Orthorhombic Gd2ZnP3 from first principles

The starting structure is that of Ce2AuP3 (Pnma), with Ce replaced by Gd, and Au replaced by Zn.

VASP relaxed the atoms and the lattice in PBE+U, with PBE PAW potentials (P, Zn, Gd), a 520 eV cutoff, Gaussian smearing of 0.1 eV, U = 6 eV on Gd f and 4×7×2 k-points along the computed cell's own vectors. The spins are collinear and spin–orbit coupling is left out, so no moment has an orbital part. An atom's moment is the part within a sphere round it, so the atoms' moments needn't add up to the cell's. In a test, a search of spin orders like the one below ended with antiparallel spins for three in four known antiferromagnets, and with parallel ones for seven in eight ferromagnets.

Computing times, on virtual CPUs of a shared server
Method | k-points | Work | Runs | Total CPU time
PBE+U (VASP) | 4×7×2 | 1 cell of 24 atoms, relaxed | 7 | 42 h
A total includes any relaxation, mostly from another method's geometry, and further runs for band edges, spin states, other properties or references, whose cells and meshes can differ.

The PBE+U formation energy is against the pure elements, each relaxed by the same method, and has no fitted corrections. In a test on known compounds, such values lay typically 0.05 eV per atom from measured enthalpies, and over 0.18 in one case of ten. It doesn't show whether the crystal is stable against other compounds.

The crystal is orthorhombic (Pnma). Its 24-atom cell in fractional coordinates:
a, b, c = 7.136, 4.027, 17.478 Å; α, β, γ = 90°, 90°, 90°
P 0.9207 0.25 0.594
P 0.2031 0.25 0.2186
P 0.5793 0.75 0.094
P 0.7969 0.75 0.7814
P 0.2969 0.75 0.7186
P 0.4207 0.25 0.906
P 0.0809 0.25 0.0934
P 0.0793 0.75 0.406
P 0.419 0.75 0.5934
P 0.7031 0.25 0.2814
P 0.919 0.75 0.9066
P 0.581 0.25 0.4066
Zn 0.5129 0.25 0.1615
Zn 0.4871 0.75 0.8385
Zn 0.0129 0.25 0.3385
Zn 0.9871 0.75 0.6615
Gd 0.7529 0.25 0.0018
Gd 0.4093 0.75 0.3082
Gd 0.7471 0.75 0.5018
Gd 0.9093 0.75 0.1918
Gd 0.0907 0.25 0.8082
Gd 0.5907 0.25 0.6918
Gd 0.2471 0.75 0.9982
Gd 0.2529 0.25 0.4982

Spin moments in μB, in the same order of atoms:
PBE+U: 0.03 0.01 −0.03 0.01 −0.01 −0.03 −0.04 0.03 0.04 −0.01 −0.04 0.04 0.00 0.00 0.00 0.00 6.90 −6.89 −6.90 6.89 6.89 −6.89 6.90 −6.90

Property | Method and value
Net spin moment of the 24-atom cell | PBE+U gives 0.00 μB
Formation energy | PBE+U gives −0.993 eV/atom
Volume | PBE+U gives 20.93 Å³ per atom

In PBE+U the state given has antiparallel spins that cancel, and no gap or one of under 0.1 eV. Its spins started with sizes of 7 μB on Gd. The crystal was first relaxed from a start with parallel spins, and two other patterns of signs were then tried at that geometry. The lower lay 2 meV per atom of Gd below the first state, so it was relaxed in its turn and is the one given. The first had parallel spins, with a net moment of 56.94 μB for this cell. So small a difference leaves the true order open. The relaxation kept the symmetry of the atoms and their starting spins. Any distortions of under 0.02 Å were then averaged out.